Relaxed structures: Si3GeSn2

Biaxial strain was applied to Si3GeSn2 in the (001) plane. Positive strain is tensile. The atoms and the rest of the lattice relaxed, so that the only stress is the imposed one.

Si3GeSn2 (I-4m2), relaxed in r2SCAN (VASP):
{"group": "I-4m2", "cell": {"a": 4.142, "c": 17.597}, "sites": [["Ge", "2b", 0, 0, 0.5], ["Si", "2d", 0, 0.5, 0.75], ["Si", "4f", 0, 0.5, 0.0755], ["Sn", "4e", 0, 0, 0.163]]}

Si3GeSn2 (I-4m2), relaxed in LDA (GPAW):
{"group": "I-4m2", "cell": {"a": 4.103, "c": 17.392}, "sites": [["Ge", "2b", 0, 0, 0.5], ["Si", "2d", 0, 0.5, 0.75], ["Si", "4f", 0, 0.5, 0.0757], ["Sn", "4e", 0, 0, 0.163]]}

Si3GeSn2 (I-4m2), +1% biaxial strain in the (001) plane, relaxed in r2SCAN (VASP):
{"group": "I-4m2", "cell": {"a": 4.184, "c": 17.457}, "sites": [["Ge", "2b", 0, 0, 0.5], ["Si", "2d", 0, 0.5, 0.75], ["Si", "4f", 0, 0.5, 0.0756], ["Sn", "4e", 0, 0, 0.1629]]}

Si3GeSn2 (I-4m2), +1% biaxial strain in the (001) plane, relaxed in PBEsol (VASP):
{"group": "I-4m2", "cell": {"a": 4.176, "c": 17.381}, "sites": [["Ge", "2b", 0, 0, 0.5], ["Si", "2d", 0, 0.5, 0.75], ["Si", "4f", 0, 0.5, 0.0754], ["Sn", "4e", 0, 0, 0.1628]]}

Si3GeSn2 (I-4m2), +1% biaxial strain in the (001) plane, relaxed in LDA (GPAW):
{"group": "I-4m2", "cell": {"a": 4.144, "c": 17.24}, "sites": [["Ge", "2b", 0, 0, 0.5], ["Si", "2d", 0, 0.5, 0.75], ["Si", "4f", 0, 0.5, 0.0757], ["Sn", "4e", 0, 0, 0.163]]}

Si3GeSn2 (I-4m2), +2% biaxial strain in the (001) plane, relaxed in r2SCAN (VASP):
{"group": "I-4m2", "cell": {"a": 4.225, "c": 17.316}, "sites": [["Ge", "2b", 0, 0, 0.5], ["Si", "2d", 0, 0.5, 0.75], ["Si", "4f", 0, 0.5, 0.0756], ["Sn", "4e", 0, 0, 0.1629]]}

Si3GeSn2 (I-4m2), +2% biaxial strain in the (001) plane, relaxed in PBEsol (VASP):
{"group": "I-4m2", "cell": {"a": 4.217, "c": 17.218}, "sites": [["Ge", "2b", 0, 0, 0.5], ["Si", "2d", 0, 0.5, 0.75], ["Si", "4f", 0, 0.5, 0.0754], ["Sn", "4e", 0, 0, 0.1628]]}

Si3GeSn2 (I-4m2), +2% biaxial strain in the (001) plane, relaxed in LDA (GPAW):
{"group": "I-4m2", "cell": {"a": 4.185, "c": 17.074}, "sites": [["Ge", "2b", 0, 0, 0.5], ["Si", "2d", 0, 0.5, 0.75], ["Si", "4f", 0, 0.5, 0.0757], ["Sn", "4e", 0, 0, 0.1629]]}

Si3GeSn2 (I-4m2), +3% biaxial strain in the (001) plane, relaxed in r2SCAN (VASP):
{"group": "I-4m2", "cell": {"a": 4.267, "c": 17.176}, "sites": [["Ge", "2b", 0, 0, 0.5], ["Si", "2d", 0, 0.5, 0.75], ["Si", "4f", 0, 0.5, 0.0757], ["Sn", "4e", 0, 0, 0.1629]]}

Si3GeSn2 (I-4m2), +3% biaxial strain in the (001) plane, relaxed in PBEsol (VASP):
{"group": "I-4m2", "cell": {"a": 4.258, "c": 17.062}, "sites": [["Ge", "2b", 0, 0, 0.5], ["Si", "2d", 0, 0.5, 0.75], ["Si", "4f", 0, 0.5, 0.0754], ["Sn", "4e", 0, 0, 0.1627]]}

Si3GeSn2 (I-4m2), +3% biaxial strain in the (001) plane, relaxed in LDA (GPAW):
{"group": "I-4m2", "cell": {"a": 4.226, "c": 16.916}, "sites": [["Ge", "2b", 0, 0, 0.5], ["Si", "2d", 0, 0.5, 0.75], ["Si", "4f", 0, 0.5, 0.0757], ["Sn", "4e", 0, 0, 0.1629]]}

Si3GeSn2 (I-4m2), +3% biaxial strain in the (001) plane, other dimensions held, relaxed in r2SCAN (VASP):
{"group": "I-4m2", "cell": {"a": 4.267, "c": 17.596}, "sites": [["Ge", "2b", 0, 0, 0.5], ["Si", "2d", 0, 0.5, 0.75], ["Si", "4f", 0, 0.5, 0.0759], ["Sn", "4e", 0, 0, 0.163]]}

Si3GeSn2 (I-4m2), +3% biaxial strain in the (001) plane, other dimensions held, relaxed in PBEsol (VASP):
{"group": "I-4m2", "cell": {"a": 4.258, "c": 17.531}, "sites": [["Ge", "2b", 0, 0, 0.5], ["Si", "2d", 0, 0.5, 0.75], ["Si", "4f", 0, 0.5, 0.0757], ["Sn", "4e", 0, 0, 0.1629]]}

Si3GeSn2 (I-4m2), +3% biaxial strain in the (001) plane, other dimensions held, relaxed in LDA (GPAW):
{"group": "I-4m2", "cell": {"a": 4.226, "c": 17.391}, "sites": [["Ge", "2b", 0, 0, 0.5], ["Si", "2d", 0, 0.5, 0.75], ["Si", "4f", 0, 0.5, 0.076], ["Sn", "4e", 0, 0, 0.163]]}
